Relaxed structures: Ba2CuO3

Films of Ba2CuO3 with (001) faces were cut to different thicknesses. Each has the bulk's composition, and bare surfaces. Indices refer to the conventional cell of the ordered crystal (Immm). The in-plane lattice was held at the bulk's, and all atoms relaxed.

The (001) surface of Ba2CuO3 (Immm), 13.0 Å film, relaxed in PBEsol (Quantum ESPRESSO):
12
Lattice="4.0968 0 0 0 3.784 0 0 0 23.2944" pbc="T T F"
Ba 2.048 0 6.502
O 0 1.892 6.518
Cu 0 1.892 8.408
O 2.048 1.892 8.377
Ba 2.048 0 10.291
O 0 1.892 10.325
O 2.048 0 12.969
Ba 0 1.892 13.003
O 0 0 14.917
Cu 2.048 0 14.886
O 2.048 0 16.776
Ba 0 1.892 16.793
